Relaxed structures: Ru2Rh2Co

In Ru2Rh2Co, a fraction x of the Rh atoms was replaced by Ir. Every composition used one cell of 10 atoms with 4 of these sites, and the atoms and the lattice relaxed.

Ru2Rh2Co (Immm), spin-polarized, relaxed in PBEsol (Quantum ESPRESSO):
{"group": "Immm", "cell": {"a": 2.639, "b": 3.695, "c": 13.14}, "sites": [["Co", "2a", 0, 0, 0], ["Rh", "4i", 0, 0, 0.1945], ["Ru", "4i", 0, 0, 0.405]]}

Ru2Ir2Co (Immm), spin-polarized, relaxed in PBEsol (Quantum ESPRESSO):
{"group": "Immm", "cell": {"a": 2.659, "b": 3.727, "c": 13.155}, "sites": [["Co", "2a", 0, 0, 0], ["Ir", "4i", 0, 0, 0.1939], ["Ru", "4i", 0, 0, 0.4046]]}
